Relaxed structures: LiAgAl2Se4

In LiAgAl2Se4, a fraction x of the Se atoms was replaced by Te. Every composition used one cell of 8 atoms with 4 of these sites, and the atoms and the lattice relaxed.

LiAgAl2Se4 (I-42m), relaxed in HSE06 (our DFT code):
{"group": "I-42m", "cell": {"a": 5.543, "c": 12.394}, "sites": [["Ag", "2b", 0, 0, 0.5], ["Al", "4d", 0, 0.5, 0.25], ["Li", "2a", 0, 0, 0], ["Se", "8i", 0.2402, 0.2402, 0.8633]]}

LiAgAl2Se4 (I-42m), relaxed in BEEF-vdW (VASP):
{"group": "I-42m", "cell": {"a": 5.607, "c": 12.51}, "sites": [["Ag", "2b", 0, 0, 0.5], ["Al", "4d", 0, 0.5, 0.25], ["Li", "2a", 0, 0, 0], ["Se", "8i", 0.2378, 0.2378, 0.8636]]}

LiAgAl2TeSe3 (Cm), relaxed in PBEsol (our DFT code):
{"group": "Cm", "cell": {"a": 7.883, "b": 8.074, "c": 7.29, "beta": 121.8}, "sites": [["Ag", "2a", 0.0187, 0.5, 0.0096], ["Al", "4b", 0.4993, 0.2419, 0.4915], ["Li", "2a", 0.4771, 0.5, 0.0162], ["Se", "2a", 0.1165, 0.5, 0.7171], ["Se", "4b", 0.1376, 0.2425, 0.2633], ["Te", "2a", 0.1139, 0, 0.7475]]}

LiAgAl2TeSe3 (Cm), relaxed in r2SCAN (our DFT code):
{"group": "Cm", "cell": {"a": 7.925, "b": 8.107, "c": 7.393, "beta": 121.9}, "sites": [["Ag", "2a", 0.0202, 0.5, 0.01], ["Al", "4b", 0.4981, 0.2414, 0.4915], ["Li", "2a", 0.4803, 0.5, 0.0144], ["Se", "2a", 0.1154, 0.5, 0.7134], ["Se", "4b", 0.1378, 0.2416, 0.2683], ["Te", "2a", 0.1125, 0, 0.7425]]}

LiAgAl2TeSe3 (Cm), relaxed in BEEF-vdW (VASP):
{"group": "Cm", "cell": {"a": 8.021, "b": 8.203, "c": 7.493, "beta": 122.01}, "sites": [["Ag", "2a", 0.0192, 0.5, 0.0093], ["Al", "4b", 0.4982, 0.2414, 0.4916], ["Li", "2a", 0.4814, 0.5, 0.015], ["Se", "2a", 0.1186, 0.5, 0.7136], ["Se", "4b", 0.1372, 0.2389, 0.2684], ["Te", "2a", 0.11, 0, 0.7421]]}

LiAgAl2Te2Se2 (C2), relaxed in PBEsol (our DFT code):
{"group": "C2", "cell": {"a": 13.75, "b": 5.724, "c": 5.787, "beta": 113.62}, "sites": [["Ag", "2b", 0, 0.4752, 0.5], ["Al", "4c", 0.25, 0.4925, 0.2671], ["Li", "2a", 0, 0.0594, 0], ["Se", "4c", 0.1385, 0.2373, 0.3882], ["Te", "4c", 0.1245, 0.7529, 0.8893]]}

LiAgAl2Te2Se2 (C2), relaxed in r2SCAN (our DFT code):
{"group": "C2", "cell": {"a": 13.971, "b": 5.753, "c": 5.822, "beta": 113.91}, "sites": [["Ag", "2b", 0, 0.4725, 0.5], ["Al", "4c", 0.2499, 0.9947, 0.7316], ["Li", "2a", 0, 0.0528, 0], ["Se", "4c", 0.1407, 0.2385, 0.3869], ["Te", "4c", 0.1271, 0.7542, 0.889]]}

LiAgAl2Te2Se2 (C2), relaxed in BEEF-vdW (VASP):
{"group": "C2", "cell": {"a": 14.153, "b": 5.824, "c": 5.889, "beta": 114.08}, "sites": [["Ag", "2b", 0, 0.4736, 0.5], ["Al", "4c", 0.2498, 0.9942, 0.7316], ["Li", "2a", 0, 0.0522, 0], ["Se", "4c", 0.1405, 0.2359, 0.3832], ["Te", "4c", 0.1272, 0.7569, 0.8912]]}

LiAgAl2Te2Se2 (C2), relaxed in r2SCAN+rVV10 (VASP):
{"group": "C2", "cell": {"a": 13.871, "b": 5.718, "c": 5.805, "beta": 113.84}, "sites": [["Ag", "2b", 0, 0.4721, 0.5], ["Al", "4c", 0.25, 0.994, 0.7321], ["Li", "2a", 0, 0.0567, 0], ["Se", "4c", 0.1402, 0.2371, 0.3865], ["Te", "4c", 0.126, 0.7545, 0.8892]]}

LiAgAl2Te3Se (Cm), relaxed in PBEsol (our DFT code):
{"group": "Cm", "cell": {"a": 8.416, "b": 8.259, "c": 7.579, "beta": 122.68}, "sites": [["Ag", "2a", 0.4938, 0, 0.009], ["Al", "4b", 0.4919, 0.2411, 0.4916], ["Li", "2a", 0.0354, 0, 0.0143], ["Se", "2a", 0.383, 0, 0.2729], ["Te", "2a", 0.3798, 0.5, 0.2457], ["Te", "4b", 0.3621, 0.2571, 0.7375]]}

LiAgAl2Te3Se (Cm), relaxed in r2SCAN (our DFT code):
{"group": "Cm", "cell": {"a": 8.463, "b": 8.305, "c": 7.696, "beta": 122.75}, "sites": [["Ag", "2a", 0.0077, 0.5, 0.991], ["Al", "4b", 0.007, 0.2596, 0.5085], ["Li", "2a", 0.4677, 0.5, 0.9857], ["Se", "2a", 0.117, 0.5, 0.7232], ["Te", "2a", 0.118, 0, 0.7489], ["Te", "4b", 0.1378, 0.243, 0.2671]]}

LiAgAl2Te3Se (Cm), relaxed in BEEF-vdW (VASP):
{"group": "Cm", "cell": {"a": 8.559, "b": 8.404, "c": 7.8, "beta": 122.9}, "sites": [["Ag", "2a", 0.0075, 0.5, 0.9913], ["Al", "4b", 0.0066, 0.2598, 0.5084], ["Li", "2a", 0.4698, 0.5, 0.986], ["Se", "2a", 0.1207, 0.5, 0.7239], ["Te", "2a", 0.1154, 0, 0.7482], ["Te", "4b", 0.1366, 0.2407, 0.2669]]}

LiAgAl2Te4 (I-42m), relaxed in PBEsol (our DFT code):
{"group": "I-42m", "cell": {"a": 6.025, "c": 12.951}, "sites": [["Ag", "2b", 0, 0, 0.5], ["Al", "4d", 0, 0.5, 0.25], ["Li", "2a", 0, 0, 0], ["Te", "8i", 0.2453, 0.2453, 0.8705]]}

LiAgAl2Te4 (I-42m), relaxed in r2SCAN (our DFT code):
{"group": "I-42m", "cell": {"a": 6.058, "c": 13.153}, "sites": [["Ag", "2b", 0, 0, 0.5], ["Al", "4d", 0, 0.5, 0.25], ["Li", "2a", 0, 0, 0], ["Te", "8i", 0.2449, 0.2449, 0.8683]]}

LiAgAl2Te4 (I-42m), relaxed in BEEF-vdW (VASP):
{"group": "I-42m", "cell": {"a": 6.127, "c": 13.299}, "sites": [["Ag", "2b", 0, 0, 0.5], ["Al", "4d", 0, 0.5, 0.25], ["Li", "2a", 0, 0, 0], ["Te", "8i", 0.2423, 0.2423, 0.8684]]}

LiAgAl2Te4 (I-42m), relaxed in r2SCAN+rVV10 (VASP):
{"group": "I-42m", "cell": {"a": 6.032, "c": 13.061}, "sites": [["Ag", "2b", 0, 0, 0.5], ["Al", "4d", 0, 0.5, 0.25], ["Li", "2a", 0, 0, 0], ["Te", "8i", 0.2443, 0.2443, 0.8691]]}
